Relaxed structures: PtPd2

In PtPd2, a fraction x of the Pd atoms was replaced by Au. Every composition used one cell of 12 atoms with 8 of these sites, and the atoms and the lattice relaxed.

PtPd2 (P-3m1), relaxed in r2SCAN-L (VASP):
{"group": "P-3m1", "cell": {"a": 2.786, "c": 6.86}, "sites": [["Pd", "2d", "1/3", "2/3", 0.6649], ["Pt", "1a", 0, 0, 0]]}

PtPd2 (P-3m1), relaxed in r2SCAN+SOC (our DFT code):
{"group": "P-3m1", "cell": {"a": 2.766, "c": 6.794}, "sites": [["Pd", "2d", "1/3", "2/3", 0.6654], ["Pt", "1a", 0, 0, 0]]}

PtPd2 (P-3m1), relaxed in HSE12 (our DFT code):
{"group": "P-3m1", "cell": {"a": 2.751, "c": 6.81}, "sites": [["Pd", "2d", "1/3", "2/3", 0.6658], ["Pt", "1a", 0, 0, 0]]}

Pt4Pd5Au3 (Cm), relaxed in PBEsol (our DFT code):
{"group": "Cm", "cell": {"a": 9.59, "b": 5.547, "c": 6.884, "beta": 90.01}, "sites": [["Au", "2a", 0.1653, 0.5, 0.6628], ["Au", "2a", 0.3339, 0, 0.3393], ["Au", "2a", 0.335, 0.5, 0.3348], ["Pd", "2a", 0.1655, 0, 0.6661], ["Pd", "4b", 0.0836, 0.249, 0.3314], ["Pd", "4b", 0.4173, 0.2505, 0.6701], ["Pt", "2a", 0.0004, 0, 0.9979], ["Pt", "2a", 0.4997, 0, 0.0007], ["Pt", "4b", 0.2492, 0.2487, 0.9977]]}

Pt4Pd5Au3 (Cm), relaxed in HSE12 (our DFT code):
{"group": "Cm", "cell": {"a": 9.678, "b": 5.536, "c": 6.964, "beta": 91.94}, "sites": [["Au", "2a", 0.1641, 0, 0.3348], ["Au", "2a", 0.1651, 0.5, 0.3401], ["Au", "2a", 0.3348, 0, 0.6624], ["Pd", "2a", 0.3345, 0.5, 0.6666], ["Pd", "4b", 0.083, 0.2489, 0.6707], ["Pd", "4b", 0.4151, 0.2509, 0.3302], ["Pt", "2a", 0.0006, 0, 0.998], ["Pt", "2a", 0.0012, 0.5, 0.9998], ["Pt", "4b", 0.2518, 0.2513, 0.9982]]}

Pt4Pd3Au5 (Cm), relaxed in PBEsol (our DFT code):
{"group": "Cm", "cell": {"a": 9.674, "b": 5.587, "c": 6.953, "beta": 90.13}, "sites": [["Au", "2a", 0.1669, 0, 0.3314], ["Au", "4b", 0.0846, 0.2513, 0.666], ["Au", "4b", 0.4152, 0.2503, 0.3363], ["Pd", "2a", 0.1663, 0.5, 0.3295], ["Pd", "2a", 0.3336, 0.5, 0.6689], ["Pd", "2a", 0.3337, 0, 0.6719], ["Pt", "2a", 0.4991, 0.5, 0.9977], ["Pt", "2a", 0.4998, 0, 0.0007], ["Pt", "4b", 0.2505, 0.2515, 0.9977]]}

Pt4Pd3Au5 (Cm), relaxed in r2SCAN-L (VASP):
{"group": "Cm", "cell": {"a": 9.833, "b": 5.678, "c": 7.082, "beta": 90.16}, "sites": [["Au", "2a", 0.1668, 0, 0.3309], ["Au", "4b", 0.0849, 0.2515, 0.666], ["Au", "4b", 0.4149, 0.2503, 0.3366], ["Pd", "2a", 0.166, 0.5, 0.3291], ["Pd", "2a", 0.3338, 0, 0.6722], ["Pd", "2a", 0.3338, 0.5, 0.6692], ["Pt", "2a", 0.4991, 0.5, 0.9976], ["Pt", "2a", 0.4997, 0, 0.0007], ["Pt", "4b", 0.2506, 0.2516, 0.9976]]}

Pt4Pd3Au5 (Cm), relaxed in r2SCAN+SOC (our DFT code):
{"group": "Cm", "cell": {"a": 9.738, "b": 5.626, "c": 6.997, "beta": 90.1}, "sites": [["Au", "2a", 0.3331, 0, 0.6684], ["Au", "4b", 0.0847, 0.2503, 0.6643], ["Au", "4b", 0.4155, 0.2512, 0.3335], ["Pd", "2a", 0.1664, 0, 0.329], ["Pd", "2a", 0.1664, 0.5, 0.331], ["Pd", "2a", 0.3338, 0.5, 0.67], ["Pt", "2a", 0.0002, 0, 0.9998], ["Pt", "2a", 0.0008, 0.5, 0.0019], ["Pt", "4b", 0.2495, 0.2513, 0.0021]]}

Pt4Pd3Au5 (Cm), relaxed in HSE06 (our DFT code):
{"group": "Cm", "cell": {"a": 9.74, "b": 5.599, "c": 7.035, "beta": 90.59}, "sites": [["Au", "2a", 0.1667, 0, 0.3312], ["Au", "4b", 0.0847, 0.2511, 0.6666], ["Au", "4b", 0.4152, 0.2503, 0.3355], ["Pd", "2a", 0.166, 0.5, 0.3303], ["Pd", "2a", 0.3339, 0.5, 0.669], ["Pd", "2a", 0.3339, 0, 0.6707], ["Pt", "2a", 0.4991, 0.5, 0.9979], ["Pt", "2a", 0.4997, 0, 0.0003], ["Pt", "4b", 0.2504, 0.2512, 0.9982]]}

Pt4Pd3Au5 (Cm), relaxed in HSE12 (our DFT code):
{"group": "Cm", "cell": {"a": 9.729, "b": 5.596, "c": 7.036, "beta": 90.49}, "sites": [["Au", "2a", 0.1667, 0, 0.3312], ["Au", "4b", 0.0846, 0.251, 0.6668], ["Au", "4b", 0.4152, 0.2504, 0.3353], ["Pd", "2a", 0.1658, 0.5, 0.3308], ["Pd", "2a", 0.3339, 0.5, 0.6689], ["Pd", "2a", 0.334, 0, 0.6701], ["Pt", "2a", 0.4992, 0.5, 0.9981], ["Pt", "2a", 0.4997, 0, 0.0002], ["Pt", "4b", 0.2505, 0.2512, 0.9982]]}

Pt2PdAu3 (P-3m1), relaxed in PBEsol (our DFT code):
{"group": "P-3m1", "cell": {"a": 5.609, "c": 6.981}, "sites": [["Au", "6i", 0.1674, 0.3348, 0.3334], ["Pd", "2d", "1/3", "2/3", 0.6714], ["Pt", "1a", 0, 0, 0], ["Pt", "3e", 0, 0.5, 0]]}

Pt2PdAu3 (P-3m1), relaxed in HSE12 (our DFT code):
{"group": "P-3m1", "cell": {"a": 5.632, "c": 7.063}, "sites": [["Au", "6i", 0.1672, 0.3345, 0.3326], ["Pd", "2d", "1/3", "2/3", 0.6694], ["Pt", "1a", 0, 0, 0], ["Pt", "3e", 0, 0.5, 0]]}

PtAu2 (P-3m1), relaxed in r2SCAN+SOC (our DFT code):
{"group": "P-3m1", "cell": {"a": 2.84, "c": 7.122}, "sites": [["Au", "2d", "1/3", "2/3", 0.6696], ["Pt", "1a", 0, 0, 0]]}

PtAu2 (P-3m1), relaxed in HSE12 (our DFT code):
{"group": "P-3m1", "cell": {"a": 2.84, "c": 7.133}, "sites": [["Au", "2d", "1/3", "2/3", 0.6698], ["Pt", "1a", 0, 0, 0]]}
